Relaxed structures: GaAl2N3

A uniaxial stress strained GaAl2N3 along [0001]. Positive strain is tensile. Indices refer to the conventional cell of the ordered crystal (P3m1). On the cubic axes of the simpler crystal in which Al and Ga aren't told apart, [0001] is of the type <111>. The atoms and the rest of the lattice relaxed, so that the only stress is the imposed one.

GaAl2N3 (P3m1), -1% uniaxial strain along [0001], relaxed in r2SCAN (VASP):
{"group": "P3m1", "cell": {"a": 3.126, "c": 7.57}, "sites": [["Al", "1b", "1/3", "2/3", 0.9982], ["Al", "1c", "2/3", "1/3", 0.67], ["Ga", "1a", 0, 0, 0.3335], ["N", "1a", 0, 0, 0.076], ["N", "1b", "1/3", "2/3", 0.7494], ["N", "1c", "2/3", "1/3", 0.4228]]}

GaAl2N3 (P3m1), -1% uniaxial strain along [0001], relaxed in PBEsol (Quantum ESPRESSO):
{"group": "P3m1", "cell": {"a": 3.131, "c": 7.578}, "sites": [["Al", "1b", "1/3", "2/3", 0.9985], ["Al", "1c", "2/3", "1/3", 0.6699], ["Ga", "1a", 0, 0, 0.3336], ["N", "1a", 0, 0, 0.0767], ["N", "1b", "1/3", "2/3", 0.7493], ["N", "1c", "2/3", "1/3", 0.4221]]}

GaAl2N3 (P3m1), -2% uniaxial strain along [0001], relaxed in r2SCAN (VASP):
{"group": "P3m1", "cell": {"a": 3.131, "c": 7.494}, "sites": [["Al", "1b", "1/3", "2/3", 0.9988], ["Al", "1c", "2/3", "1/3", 0.6706], ["Ga", "1a", 0, 0, 0.3342], ["N", "1a", 0, 0, 0.0754], ["N", "1b", "1/3", "2/3", 0.7488], ["N", "1c", "2/3", "1/3", 0.4222]]}

GaAl2N3 (P3m1), -2% uniaxial strain along [0001], relaxed in PBEsol (Quantum ESPRESSO):
{"group": "P3m1", "cell": {"a": 3.137, "c": 7.502}, "sites": [["Al", "1b", "1/3", "2/3", 0.9991], ["Al", "1c", "2/3", "1/3", 0.6705], ["Ga", "1a", 0, 0, 0.3343], ["N", "1a", 0, 0, 0.076], ["N", "1b", "1/3", "2/3", 0.7486], ["N", "1c", "2/3", "1/3", 0.4215]]}

GaAl2N3 (P3m1), -3% uniaxial strain along [0001], relaxed in r2SCAN (VASP):
{"group": "P3m1", "cell": {"a": 3.137, "c": 7.417}, "sites": [["Al", "1b", "1/3", "2/3", 0.9994], ["Al", "1c", "2/3", "1/3", 0.6712], ["Ga", "1a", 0, 0, 0.335], ["N", "1a", 0, 0, 0.0748], ["N", "1b", "1/3", "2/3", 0.7481], ["N", "1c", "2/3", "1/3", 0.4215]]}

GaAl2N3 (P3m1), -3% uniaxial strain along [0001], relaxed in PBEsol (Quantum ESPRESSO):
{"group": "P3m1", "cell": {"a": 3.143, "c": 7.425}, "sites": [["Al", "1b", "1/3", "2/3", 0.9998], ["Al", "1c", "2/3", "1/3", 0.6712], ["Ga", "1a", 0, 0, 0.3351], ["N", "1a", 0, 0, 0.0753], ["N", "1b", "1/3", "2/3", 0.7479], ["N", "1c", "2/3", "1/3", 0.4207]]}

GaAl2N3 (P3m1), -3% uniaxial strain along [0001], other dimensions held, relaxed in r2SCAN (VASP):
{"group": "P3m1", "cell": {"a": 3.121, "c": 7.417}, "sites": [["Al", "1b", "1/3", "2/3", 0.9992], ["Al", "1c", "2/3", "1/3", 0.671], ["Ga", "1a", 0, 0, 0.3347], ["N", "1a", 0, 0, 0.075], ["N", "1b", "1/3", "2/3", 0.7483], ["N", "1c", "2/3", "1/3", 0.4218]]}

GaAl2N3 (P3m1), -3% uniaxial strain along [0001], other dimensions held, relaxed in PBEsol (Quantum ESPRESSO):
{"group": "P3m1", "cell": {"a": 3.126, "c": 7.425}, "sites": [["Al", "1b", "1/3", "2/3", 0.9995], ["Al", "1c", "2/3", "1/3", 0.671], ["Ga", "1a", 0, 0, 0.3348], ["N", "1a", 0, 0, 0.0755], ["N", "1b", "1/3", "2/3", 0.7481], ["N", "1c", "2/3", "1/3", 0.4211]]}
